Relaxed structures from a DFT study of H on O's site in HfO2 (Pca21)

They can include metastable forms and reference structures, such as a clean host or a free molecule. Learned potentials proposed many of the starting structures, and made any amorphous part.

A periodic cell (HHf32O63, charge +1), relaxed in r2SCAN:
96
Lattice="10.4923 0 0 5.2462 -10.0601 0 5.2462 0 -10.1175" pbc="T T T"
Hf 15.923 -8.887 -10.11
Hf 18.534 -6.207 -10.109
Hf 15.909 -3.858 -10.116
Hf 8.046 -1.174 -10.095
Hf 13.291 -1.187 -10.108
O 14.516 -4.85 -8.85
O 6.668 -0.071 -8.85
O 14.567 -9.881 -8.834
O 19.805 -9.855 -8.846
O 11.868 -5.272 -8.835
O 17.148 -5.217 -8.844
O 9.256 -4.807 -8.845
O 11.93 -0.187 -8.844
H 11.178 -7.861 -8.32
O 16.458 -7.871 -8.311
O 8.646 -7.221 -8.313
O 13.773 -7.22 -8.306
O 11.196 -2.878 -8.311
O 5.956 -2.829 -8.324
O 13.818 -2.171 -8.301
O 8.562 -2.145 -8.283
Hf 18.191 -8.881 -7.576
Hf 15.558 -6.202 -7.577
Hf 10.271 -6.112 -7.551
Hf 12.94 -3.863 -7.581
Hf 7.672 -3.837 -7.586
Hf 5.069 -1.167 -7.572
Hf 10.347 -1.192 -7.573
Hf 13.025 -8.925 -7.539
O 9.08 -9.868 -6.318
O 14.336 -9.886 -6.311
O 6.443 -5.216 -6.321
O 11.696 -5.203 -6.307
O 9.078 -4.841 -6.333
O 14.314 -4.847 -6.317
O 6.462 -0.182 -6.327
O 11.705 -0.18 -6.317
O 7.165 -7.88 -5.775
O 12.388 -7.87 -5.83
O 9.787 -7.206 -5.802
O 15.021 -7.22 -5.788
O 7.164 -2.865 -5.771
O 12.415 -2.849 -5.785
O 4.548 -2.17 -5.779
O 9.794 -2.175 -5.768
Hf 10.664 -8.884 -5.053
Hf 15.923 -8.884 -5.037
Hf 8.039 -6.207 -5.042
Hf 13.286 -6.206 -5.048
Hf 5.412 -3.857 -5.043
Hf 10.679 -3.844 -5.033
Hf 8.041 -1.193 -5.04
Hf 13.295 -1.175 -5.048
O 9.291 -9.87 -3.784
O 14.534 -9.88 -3.792
O 6.662 -5.224 -3.789
O 11.918 -5.216 -3.783
O 9.289 -4.848 -3.797
O 14.534 -4.849 -3.787
O 6.663 -0.186 -3.797
O 11.919 -0.186 -3.789
O 11.207 -7.88 -3.262
O 13.828 -7.214 -3.256
O 5.957 -7.895 -3.231
O 8.576 -7.208 -3.248
O 5.954 -2.86 -3.24
O 11.208 -2.86 -3.243
O 3.334 -2.178 -3.249
O 8.576 -2.182 -3.246
Hf 7.709 -8.891 -2.516
Hf 12.938 -8.886 -2.53
Hf 5.076 -6.209 -2.521
Hf 10.325 -6.202 -2.521
Hf 7.698 -3.865 -2.521
Hf 12.954 -3.857 -2.513
Hf 5.074 -1.177 -2.518
Hf 10.321 -1.187 -2.536
O 14.332 -9.87 -1.265
O 6.459 -5.223 -1.26
O 11.701 -5.22 -1.257
O 3.833 -4.855 -1.256
O 9.08 -4.845 -1.264
O 1.207 -0.209 -1.27
O 6.459 -0.192 -1.261
O 9.074 -9.876 -1.247
O 7.14 -7.9 -0.688
O 12.414 -7.886 -0.723
O 4.548 -7.204 -0.705
O 9.778 -7.213 -0.721
O 1.923 -2.858 -0.707
O 7.163 -2.864 -0.709
O 4.533 -2.175 -0.71
O 9.787 -2.171 -0.722
Hf 5.391 -8.934 -0.068
Hf 8.037 -6.214 -0.001
Hf 5.417 -3.86 -0.003

A periodic cell (HHf32O63, charge -1), relaxed in r2SCAN:
96
Lattice="10.4923 0 0 5.2462 -10.0601 0 5.2462 0 -10.1175" pbc="T T T"
Hf 15.911 -8.886 -10.115
Hf 13.248 -6.221 -10.097
Hf 18.557 -6.19 -10.102
Hf 10.649 -3.856 -10.079
Hf 15.911 -3.843 -10.093
Hf 8.055 -1.149 -10.106
O 14.547 -9.891 -8.885
O 19.779 -9.839 -8.893
O 9.28 -4.86 -8.858
O 11.919 -0.184 -8.858
O 6.626 -0.072 -8.864
H 11.236 -7.678 -8.768
O 11.93 -5.184 -8.835
O 17.164 -5.222 -8.84
O 14.544 -4.85 -8.843
O 16.443 -7.885 -8.295
O 8.64 -7.244 -8.294
O 5.977 -2.826 -8.311
O 11.201 -2.842 -8.298
O 8.569 -2.164 -8.311
O 13.838 -2.162 -8.322
O 13.736 -7.186 -8.244
Hf 18.194 -8.9 -7.586
Hf 15.563 -6.201 -7.574
Hf 7.724 -3.869 -7.583
Hf 12.959 -3.849 -7.584
Hf 10.313 -1.157 -7.591
Hf 5.093 -1.111 -7.595
Hf 12.838 -8.846 -7.479
Hf 10.362 -6.353 -7.498
O 9.065 -9.907 -6.346
O 14.332 -9.863 -6.345
O 11.746 -5.255 -6.307
O 6.462 -5.227 -6.329
O 9.114 -4.866 -6.342
O 14.347 -4.826 -6.32
O 6.539 -0.347 -6.29
O 11.702 -0.189 -6.337
O 7.192 -7.894 -5.774
O 15.07 -7.179 -5.766
O 12.414 -2.869 -5.778
O 4.549 -2.177 -5.784
O 9.797 -2.182 -5.78
O 7.208 -2.92 -5.743
O 12.536 -7.938 -5.593
O 9.795 -7.118 -5.62
Hf 10.704 -8.864 -5.171
Hf 15.91 -8.889 -5.071
Hf 10.671 -3.883 -5.07
Hf 5.434 -3.842 -5.058
Hf 8.053 -1.184 -5.056
Hf 13.295 -1.182 -5.059
Hf 8.04 -6.188 -5.034
Hf 13.316 -6.182 -5.023
O 9.282 -9.862 -3.834
O 14.532 -9.874 -3.815
O 6.659 -5.209 -3.776
O 11.912 -5.209 -3.776
O 9.281 -4.817 -3.781
O 14.539 -4.827 -3.789
O 6.657 -0.181 -3.794
O 11.899 -0.195 -3.818
O 5.949 -7.891 -3.267
O 11.202 -2.855 -3.263
O 3.33 -2.167 -3.251
O 11.187 -7.874 -3.21
O 8.551 -7.172 -3.205
O 13.833 -7.179 -3.216
O 5.951 -2.843 -3.246
O 8.572 -2.169 -3.225
Hf 7.714 -8.892 -2.571
Hf 10.317 -1.181 -2.552
Hf 12.914 -8.861 -2.547
Hf 5.082 -6.197 -2.529
Hf 10.308 -6.204 -2.51
Hf 7.692 -3.851 -2.507
Hf 12.94 -3.843 -2.512
Hf 5.079 -1.144 -2.549
O 9.078 -9.864 -1.289
O 14.326 -9.871 -1.298
O 3.823 -4.84 -1.266
O 1.218 -0.203 -1.295
O 6.454 -0.184 -1.267
O 6.435 -5.213 -1.241
O 11.69 -5.205 -1.248
O 9.051 -4.845 -1.244
O 7.16 -7.893 -0.782
O 4.524 -7.21 -0.765
O 12.415 -7.883 -0.701
O 9.777 -7.195 -0.675
O 1.918 -2.843 -0.714
O 7.158 -2.85 -0.709
O 4.532 -2.166 -0.72
O 9.792 -2.168 -0.727
Hf 5.409 -8.9 -0.101
Hf 8.044 -1.169 -0.009

A periodic cell (HHf32O63, charge -1, atomic moments summing to 1.4 μB), relaxed in r2SCAN:
96
Lattice="10.4923 0 0 5.2462 -10.0601 0 5.2462 0 -10.1175" pbc="T T T"
Hf 15.907 -8.882 -10.111
Hf 13.289 -6.209 -10.113
Hf 18.558 -6.204 -10.1
Hf 10.657 -3.861 -10.085
Hf 15.922 -3.84 -10.106
Hf 8.05 -1.143 -10.088
O 14.558 -9.893 -8.887
O 19.788 -9.854 -8.877
O 9.296 -4.858 -8.853
O 14.548 -4.826 -8.854
O 11.923 -0.184 -8.855
O 6.629 -0.075 -8.857
O 11.935 -5.211 -8.846
O 17.169 -5.215 -8.848
H 11.24 -7.782 -8.624
O 16.467 -7.877 -8.309
O 8.632 -7.25 -8.317
O 13.845 -7.196 -8.341
O 5.978 -2.829 -8.31
O 11.202 -2.845 -8.3
O 8.57 -2.165 -8.3
O 13.834 -2.163 -8.312
Hf 18.194 -8.891 -7.59
Hf 15.57 -6.199 -7.592
Hf 7.732 -3.872 -7.579
Hf 12.95 -3.851 -7.583
Hf 5.088 -1.145 -7.591
Hf 10.31 -1.145 -7.59
Hf 12.816 -8.771 -7.495
Hf 10.392 -6.323 -7.53
O 9.077 -9.89 -6.336
O 14.328 -9.836 -6.343
O 6.476 -5.223 -6.332
O 11.746 -5.209 -6.289
O 9.12 -4.838 -6.322
O 14.349 -4.827 -6.333
O 6.501 -0.297 -6.285
O 11.703 -0.182 -6.332
O 7.177 -7.886 -5.778
O 15.042 -7.182 -5.784
O 7.195 -2.893 -5.753
O 12.413 -2.851 -5.777
O 4.547 -2.175 -5.78
O 9.795 -2.156 -5.776
O 9.795 -7.172 -5.688
O 12.473 -7.948 -5.58
Hf 10.679 -8.906 -5.083
Hf 15.9 -8.882 -5.076
Hf 8.052 -6.191 -5.053
Hf 10.665 -3.862 -5.067
Hf 5.436 -3.848 -5.064
Hf 8.049 -1.161 -5.069
Hf 13.29 -1.177 -5.056
Hf 13.302 -6.177 -5.041
O 9.269 -9.873 -3.806
O 14.525 -9.87 -3.81
O 6.658 -5.217 -3.791
O 11.906 -5.213 -3.777
O 9.281 -4.829 -3.789
O 14.531 -4.83 -3.8
O 6.651 -0.204 -3.777
O 11.897 -0.188 -3.813
O 5.941 -7.892 -3.255
O 11.2 -2.856 -3.25
O 11.175 -7.892 -3.208
O 8.556 -7.182 -3.228
O 13.823 -7.181 -3.224
O 5.945 -2.859 -3.242
O 3.327 -2.171 -3.247
O 8.572 -2.174 -3.24
Hf 10.311 -1.183 -2.551
Hf 7.7 -8.884 -2.55
Hf 12.916 -8.865 -2.544
Hf 5.077 -6.197 -2.531
Hf 10.317 -6.2 -2.518
Hf 7.692 -3.854 -2.52
Hf 12.941 -3.848 -2.511
Hf 5.072 -1.166 -2.526
O 9.069 -9.868 -1.279
O 14.313 -9.876 -1.293
O 6.445 -5.212 -1.256
O 11.697 -5.207 -1.254
O 3.829 -4.844 -1.268
O 9.072 -4.833 -1.26
O 1.214 -0.209 -1.293
O 6.448 -0.184 -1.258
O 7.152 -7.89 -0.742
O 12.42 -7.882 -0.714
O 4.541 -7.204 -0.745
O 9.79 -7.2 -0.721
O 1.927 -2.843 -0.709
O 7.162 -2.849 -0.716
O 4.534 -2.171 -0.712
O 9.793 -2.164 -0.724
Hf 5.391 -8.923 -0.102
Hf 8.04 -1.175 -0.001

A periodic cell (HHf32O63, charge -3), relaxed in r2SCAN:
96
Lattice="10.4923 0 0 5.2462 -10.0601 0 5.2462 0 -10.1175" pbc="T T T"
Hf 15.927 -8.851 -10.109
Hf 13.283 -6.238 -10.113
Hf 18.593 -6.205 -10.069
Hf 10.639 -3.879 -10.073
Hf 15.923 -3.841 -10.109
Hf 8.06 -1.139 -10.054
O 14.704 -10.024 -8.973
O 19.823 -9.87 -8.894
O 9.222 -4.768 -8.887
O 14.545 -4.845 -8.86
O 11.959 -5.201 -8.842
O 17.149 -5.231 -8.846
O 11.999 -0.162 -8.842
O 6.678 -0.006 -8.843
H 11.378 -7.713 -8.685
O 13.948 -7.333 -8.493
O 16.526 -7.864 -8.309
O 8.725 -7.245 -8.296
O 5.977 -2.815 -8.329
O 11.202 -2.836 -8.318
O 8.55 -2.153 -8.26
O 13.84 -2.173 -8.321
Hf 18.242 -8.873 -7.595
Hf 15.537 -6.213 -7.61
Hf 7.739 -3.892 -7.582
Hf 12.942 -3.843 -7.582
Hf 5.112 -1.123 -7.593
Hf 10.329 -1.149 -7.584
Hf 10.567 -6.495 -7.374
Hf 12.726 -8.619 -7.338
O 14.358 -9.857 -6.365
O 14.331 -4.833 -6.358
O 9.066 -9.912 -6.341
O 6.441 -5.231 -6.337
O 11.686 -5.117 -6.256
O 9.067 -4.826 -6.291
O 6.507 -0.333 -6.288
O 11.715 -0.172 -6.336
O 7.193 -7.882 -5.777
O 15.004 -7.213 -5.831
O 12.383 -2.825 -5.783
O 4.53 -2.183 -5.791
O 9.775 -2.154 -5.76
O 7.172 -2.9 -5.731
O 9.837 -7.095 -5.505
O 12.609 -8.206 -5.21
Hf 10.679 -8.903 -5.088
Hf 15.878 -8.9 -5.103
Hf 13.204 -6.243 -5.109
Hf 5.403 -3.86 -5.072
Hf 13.279 -1.179 -5.062
Hf 8.027 -1.143 -5.088
Hf 8.026 -6.168 -5.043
Hf 10.61 -3.848 -5.046
O 9.227 -9.877 -3.815
O 14.507 -9.88 -3.822
O 6.622 -5.223 -3.794
O 11.857 -5.244 -3.777
O 9.23 -4.801 -3.767
O 14.49 -4.843 -3.832
O 6.594 -0.277 -3.757
O 11.862 -0.207 -3.819
O 5.908 -7.9 -3.286
O 3.305 -2.187 -3.26
O 8.506 -7.162 -3.2
O 13.808 -7.154 -3.165
O 5.904 -2.886 -3.227
O 11.182 -2.865 -3.233
O 8.553 -2.17 -3.227
O 11.111 -7.935 -3.115
Hf 7.682 -8.891 -2.572
Hf 12.891 -8.856 -2.6
Hf 10.29 -1.18 -2.551
Hf 5.048 -6.2 -2.544
Hf 10.291 -6.198 -2.528
Hf 12.927 -3.877 -2.524
Hf 7.659 -3.849 -2.512
Hf 5.046 -1.169 -2.519
O 9.04 -9.874 -1.296
O 14.31 -9.861 -1.307
O 6.423 -5.205 -1.26
O 11.681 -5.199 -1.258
O 3.813 -4.866 -1.289
O 9.052 -4.834 -1.254
O 1.196 -0.21 -1.289
O 6.432 -0.182 -1.246
O 7.152 -7.89 -0.801
O 12.454 -7.883 -0.699
O 4.576 -7.191 -0.713
O 9.805 -7.186 -0.747
O 1.928 -2.845 -0.709
O 7.159 -2.839 -0.717
O 4.52 -2.201 -0.726
O 9.791 -2.164 -0.727
Hf 5.429 -8.916 -0.078
Hf 8.038 -1.161 -0.011

A periodic cell (HHf32O63, charge -2, atomic moments summing to 0.7 μB), relaxed in r2SCAN:
96
Lattice="10.4923 0 0 5.2462 -10.0601 0 5.2462 0 -10.1175" pbc="T T T"
Hf 13.274 -6.221 -10.103
Hf 18.576 -6.196 -10.091
Hf 10.646 -3.866 -10.071
Hf 15.922 -3.833 -10.099
Hf 8.068 -1.137 -10.093
O 14.625 -9.951 -8.951
O 19.788 -9.862 -8.907
O 9.268 -4.836 -8.87
O 14.556 -4.831 -8.854
O 11.951 -0.178 -8.862
O 6.636 -0.062 -8.871
O 11.95 -5.194 -8.845
O 17.166 -5.223 -8.845
H 11.308 -7.723 -8.735
O 16.476 -7.881 -8.308
O 8.66 -7.252 -8.314
O 13.842 -7.205 -8.334
O 5.981 -2.822 -8.315
O 11.203 -2.838 -8.303
O 8.568 -2.165 -8.304
O 13.841 -2.169 -8.327
Hf 18.213 -8.892 -7.601
Hf 15.566 -6.204 -7.597
Hf 7.747 -3.883 -7.586
Hf 12.951 -3.85 -7.591
Hf 5.098 -1.117 -7.6
Hf 10.308 -1.135 -7.599
Hf 12.674 -8.691 -7.463
Hf 10.453 -6.468 -7.459
O 14.336 -9.834 -6.37
O 9.055 -9.917 -6.35
O 6.471 -5.221 -6.334
O 11.753 -5.23 -6.282
O 9.11 -4.835 -6.312
O 14.35 -4.822 -6.338
O 6.517 -0.319 -6.295
O 11.705 -0.182 -6.345
O 7.191 -7.885 -5.784
O 15.054 -7.166 -5.778
O 12.404 -2.861 -5.783
O 4.543 -2.175 -5.785
O 9.793 -2.161 -5.776
O 7.197 -2.895 -5.749
O 9.8 -7.115 -5.579
O 12.532 -7.981 -5.464
Hf 10.68 -8.883 -5.133
Hf 15.889 -8.887 -5.104
Hf 10.653 -3.877 -5.078
Hf 5.437 -3.838 -5.072
Hf 13.281 -1.184 -5.066
Hf 8.05 -1.144 -5.093
Hf 8.037 -6.173 -5.044
Hf 13.309 -6.169 -5.027
O 9.251 -9.868 -3.835
O 14.516 -9.861 -3.83
O 6.65 -5.208 -3.784
O 11.898 -5.214 -3.772
O 9.27 -4.809 -3.776
O 14.53 -4.826 -3.804
O 6.636 -0.205 -3.791
O 11.878 -0.194 -3.832
O 5.93 -7.893 -3.275
O 11.195 -2.855 -3.258
O 3.319 -2.171 -3.257
O 11.156 -7.897 -3.166
O 8.534 -7.164 -3.204
O 13.822 -7.159 -3.193
O 5.938 -2.855 -3.245
O 8.563 -2.16 -3.237
Hf 7.697 -8.886 -2.579
Hf 12.904 -8.856 -2.566
Hf 10.303 -1.179 -2.57
Hf 5.081 -6.197 -2.529
Hf 10.304 -6.198 -2.513
Hf 7.686 -3.842 -2.512
Hf 12.934 -3.845 -2.509
Hf 5.067 -1.152 -2.549
O 9.07 -9.865 -1.31
O 14.318 -9.87 -1.314
O 6.434 -5.206 -1.251
O 11.688 -5.199 -1.251
O 3.822 -4.849 -1.279
O 9.055 -4.838 -1.251
O 1.216 -0.211 -1.309
O 6.452 -0.186 -1.27
O 7.163 -7.895 -0.785
O 12.441 -7.885 -0.707
O 4.558 -7.201 -0.739
O 9.795 -7.19 -0.702
O 1.928 -2.841 -0.712
O 7.163 -2.847 -0.715
O 4.534 -2.181 -0.735
O 9.796 -2.164 -0.738
Hf 5.409 -8.925 -0.112
Hf 10.677 -8.879 -0.006
Hf 8.044 -1.169 -0.015

A periodic cell (HHf32O63, atomic moments summing to 0.7 μB), relaxed in r2SCAN:
96
Lattice="10.4923 0 0 5.2462 -10.0601 0 5.2462 0 -10.1175" pbc="T T T"
Hf 15.909 -8.889 -10.108
Hf 13.266 -6.216 -10.106
Hf 18.541 -6.201 -10.105
Hf 10.656 -3.858 -10.1
Hf 15.909 -3.856 -10.105
Hf 8.044 -1.163 -10.098
Hf 13.286 -1.18 -10.111
O 14.543 -9.882 -8.851
O 19.794 -9.849 -8.862
O 6.64 -0.08 -8.852
O 11.898 -5.229 -8.831
O 17.154 -5.222 -8.842
O 9.273 -4.843 -8.845
O 14.528 -4.849 -8.845
O 11.918 -0.185 -8.849
H 11.182 -7.793 -8.538
O 16.449 -7.88 -8.302
O 8.636 -7.235 -8.299
O 13.756 -7.203 -8.277
O 11.198 -2.86 -8.302
O 5.965 -2.832 -8.314
O 8.563 -2.157 -8.294
O 13.827 -2.167 -8.306
Hf 18.189 -8.894 -7.576
Hf 15.559 -6.204 -7.573
Hf 7.696 -3.856 -7.582
Hf 12.948 -3.859 -7.577
Hf 10.327 -1.177 -7.578
Hf 5.081 -1.148 -7.58
Hf 12.94 -8.895 -7.512
Hf 10.31 -6.22 -7.537
O 9.079 -9.884 -6.33
O 14.334 -9.877 -6.323
O 6.452 -5.224 -6.324
O 11.717 -5.226 -6.308
O 9.096 -4.857 -6.339
O 14.331 -4.838 -6.316
O 6.509 -0.284 -6.296
O 11.704 -0.188 -6.325
O 7.173 -7.892 -5.771
O 15.043 -7.203 -5.777
O 7.186 -2.899 -5.754
O 12.412 -2.858 -5.778
O 4.547 -2.177 -5.78
O 9.793 -2.18 -5.772
O 12.456 -7.899 -5.72
O 9.784 -7.16 -5.707
Hf 10.684 -8.883 -5.108
Hf 15.914 -8.889 -5.049
Hf 8.038 -6.203 -5.037
Hf 13.298 -6.193 -5.034
Hf 5.422 -3.853 -5.047
Hf 10.674 -3.864 -5.047
Hf 8.043 -1.192 -5.043
Hf 13.295 -1.179 -5.05
O 9.287 -9.869 -3.806
O 14.532 -9.881 -3.799
O 6.659 -5.217 -3.781
O 11.914 -5.213 -3.778
O 9.284 -4.836 -3.788
O 14.535 -4.839 -3.784
O 6.661 -0.184 -3.788
O 11.908 -0.192 -3.8
O 5.953 -7.894 -3.246
O 11.199 -7.877 -3.247
O 8.565 -7.192 -3.223
O 13.831 -7.202 -3.241
O 5.952 -2.852 -3.239
O 11.204 -2.859 -3.249
O 3.332 -2.174 -3.248
O 8.575 -2.181 -3.231
Hf 7.711 -8.893 -2.541
Hf 12.926 -8.876 -2.534
Hf 5.077 -6.203 -2.523
Hf 10.318 -6.208 -2.517
Hf 7.694 -3.862 -2.513
Hf 12.946 -3.851 -2.51
Hf 5.075 -1.163 -2.529
Hf 10.317 -1.187 -2.539
O 9.073 -9.872 -1.263
O 14.324 -9.875 -1.276
O 11.696 -5.215 -1.253
O 3.827 -4.847 -1.257
O 9.068 -4.846 -1.253
O 1.211 -0.207 -1.278
O 6.452 -0.188 -1.259
O 6.447 -5.219 -1.249
O 7.146 -7.895 -0.733
O 12.406 -7.884 -0.713
O 4.526 -7.211 -0.744
O 9.776 -7.205 -0.698
O 1.917 -2.852 -0.707
O 7.158 -2.858 -0.705
O 4.53 -2.172 -0.711
O 9.786 -2.172 -0.718
Hf 5.396 -8.91 -0.079

A periodic cell (HHf32O63, charge +1), relaxed in r2SCAN:
96
Lattice="10.4923 0 0 5.2462 -10.0601 0 5.2462 0 -10.1175" pbc="T T T"
Hf 15.907 -8.881 -10.11
Hf 13.291 -6.205 -10.09
Hf 10.655 -3.841 -10.087
O 14.525 -9.873 -8.859
O 19.777 -9.871 -8.851
O 17.146 -5.224 -8.863
O 9.268 -4.844 -8.857
O 6.662 -0.194 -8.853
O 11.903 -0.191 -8.853
O 14.535 -4.83 -8.845
O 11.907 -5.236 -8.746
O 11.195 -7.896 -8.314
O 16.447 -7.888 -8.302
O 8.574 -7.2 -8.306
O 13.837 -7.218 -8.319
O 5.954 -2.852 -8.324
O 11.196 -2.855 -8.286
O 8.578 -2.179 -8.309
O 13.824 -2.161 -8.315
Hf 12.943 -8.887 -7.597
Hf 18.184 -8.898 -7.582
Hf 10.265 -6.238 -7.616
Hf 15.556 -6.21 -7.581
Hf 7.682 -3.851 -7.588
Hf 12.969 -3.805 -7.593
Hf 5.09 -1.163 -7.589
Hf 10.309 -1.159 -7.591
O 9.082 -9.877 -6.321
O 14.319 -9.858 -6.324
O 6.43 -5.204 -6.313
H 11.593 -5.132 -6.348
O 14.218 -4.913 -6.313
O 9.095 -4.83 -6.321
O 6.452 -0.168 -6.316
O 11.714 -0.207 -6.325
O 7.187 -7.894 -5.775
O 12.389 -7.823 -5.821
O 9.812 -7.169 -5.785
O 15.071 -7.226 -5.763
O 12.392 -2.914 -5.774
O 7.162 -2.849 -5.78
O 4.521 -2.208 -5.808
O 9.786 -2.14 -5.768
Hf 10.658 -8.877 -5.053
Hf 8.036 -1.163 -5.052
Hf 13.293 -1.19 -5.06
Hf 15.936 -8.909 -5.046
Hf 13.371 -6.287 -4.966
Hf 8.04 -6.202 -5.046
Hf 5.423 -3.847 -5.029
Hf 10.617 -3.808 -5.03
O 11.914 -5.211 -3.903
O 9.288 -9.888 -3.804
O 14.533 -9.873 -3.792
O 6.685 -5.219 -3.764
O 14.57 -4.865 -3.772
O 9.283 -4.841 -3.78
O 6.659 -0.18 -3.795
O 11.918 -0.202 -3.793
O 11.221 -7.875 -3.264
O 8.59 -7.221 -3.27
O 3.338 -2.194 -3.268
O 8.575 -2.174 -3.251
O 5.962 -7.894 -3.243
O 13.856 -7.219 -3.206
O 5.96 -2.853 -3.249
O 11.189 -2.864 -3.245
Hf 7.701 -8.892 -2.523
Hf 12.938 -8.906 -2.509
Hf 5.118 -6.207 -2.482
Hf 10.31 -6.213 -2.533
Hf 12.949 -3.87 -2.549
Hf 7.706 -3.846 -2.502
Hf 5.073 -1.174 -2.523
Hf 10.321 -1.172 -2.519
O 9.078 -9.881 -1.268
O 14.329 -9.872 -1.263
O 11.709 -5.227 -1.309
O 3.83 -4.839 -1.267
O 9.079 -4.848 -1.254
O 1.211 -0.191 -1.264
O 6.455 -0.188 -1.266
O 6.458 -5.211 -1.207
O 7.165 -7.879 -0.724
O 12.408 -7.89 -0.718
O 4.546 -7.195 -0.692
O 9.78 -7.203 -0.73
O 1.922 -2.866 -0.74
O 7.163 -2.856 -0.697
O 4.544 -2.176 -0.719
O 9.784 -2.176 -0.723
Hf 5.424 -8.889 0.001
Hf 13.28 -6.195 -0.014
Hf 10.671 -3.86 -0.012
Hf 2.792 -1.184 -0.001
Hf 8.043 -1.165 -0.001

A periodic cell (HHf32O63, charge -1), relaxed in r2SCAN:
96
Lattice="10.4923 0 0 5.2462 -10.0601 0 5.2462 0 -10.1175" pbc="T T T"
Hf 10.666 -8.886 -10.076
Hf 15.923 -8.873 -10.098
Hf 13.299 -6.204 -10.103
Hf 18.56 -6.204 -10.092
Hf 15.909 -3.873 -10.105
Hf 8.041 -1.184 -10.111
Hf 13.259 -1.222 -10.055
O 14.55 -9.879 -8.851
O 17.176 -5.212 -8.852
O 14.542 -4.87 -8.87
O 19.798 -9.887 -8.828
O 11.912 -5.236 -8.814
O 9.308 -4.8 -8.841
O 6.676 -0.189 -8.843
O 11.948 -0.107 -8.846
O 11.291 -2.664 -8.544
O 11.21 -7.874 -8.281
O 16.468 -7.858 -8.296
O 8.619 -7.178 -8.281
O 13.838 -7.224 -8.309
O 5.967 -2.866 -8.3
O 8.586 -2.179 -8.312
O 13.832 -2.198 -8.261
Hf 12.935 -8.879 -7.572
Hf 18.226 -8.86 -7.577
Hf 15.563 -6.192 -7.584
Hf 7.712 -3.862 -7.577
Hf 5.075 -1.195 -7.569
Hf 10.328 -1.167 -7.593
Hf 10.384 -6.115 -7.512
Hf 12.825 -3.879 -7.5
H 10.996 -4.217 -6.986
O 9.087 -9.873 -6.31
O 14.335 -9.865 -6.315
O 6.443 -5.226 -6.321
O 9.019 -4.918 -6.29
O 14.326 -4.839 -6.329
O 6.463 -0.205 -6.314
O 11.712 -0.21 -6.319
O 7.172 -7.916 -5.762
O 15.049 -7.213 -5.776
O 7.162 -2.869 -5.773
O 4.543 -2.172 -5.756
O 9.777 -2.188 -5.822
O 12.426 -7.919 -5.749
O 9.811 -7.204 -5.721
O 12.417 -2.891 -5.725
Hf 15.909 -8.905 -5.051
Hf 13.295 -6.203 -5.081
Hf 5.412 -3.867 -5.057
Hf 10.684 -3.936 -5.123
Hf 8.06 -1.188 -5.06
Hf 10.679 -8.893 -5.039
Hf 8.026 -6.242 -5.025
Hf 13.295 -1.172 -5.041
O 9.286 -9.883 -3.788
O 14.541 -9.887 -3.779
O 6.645 -5.236 -3.793
O 11.898 -5.23 -3.827
O 9.277 -4.863 -3.796
O 14.523 -4.85 -3.794
O 6.676 -0.204 -3.779
O 11.91 -0.196 -3.784
O 5.95 -2.869 -3.257
O 8.586 -2.192 -3.265
O 5.949 -7.892 -3.245
O 11.193 -7.911 -3.216
O 8.567 -7.218 -3.216
O 13.811 -7.211 -3.206
O 11.196 -2.869 -3.235
O 3.327 -2.178 -3.248
Hf 7.707 -3.874 -2.55
Hf 7.688 -8.899 -2.505
Hf 12.95 -8.903 -2.497
Hf 5.06 -6.214 -2.518
Hf 10.322 -6.21 -2.531
Hf 12.925 -3.861 -2.539
Hf 5.08 -1.181 -2.528
Hf 10.315 -1.203 -2.503
O 9.067 -9.88 -1.258
O 6.461 -5.234 -1.253
O 11.699 -5.224 -1.274
O 3.826 -4.853 -1.265
O 9.079 -4.849 -1.272
O 1.194 -0.19 -1.251
O 14.296 -9.905 -1.232
O 6.43 -0.191 -1.244
O 7.179 -2.86 -0.795
O 4.518 -2.19 -0.761
O 7.168 -7.898 -0.7
O 12.422 -7.882 -0.696
O 4.55 -7.213 -0.707
O 9.791 -7.2 -0.713
O 1.913 -2.86 -0.721
O 9.783 -2.188 -0.694
Hf 5.427 -3.837 -0.024
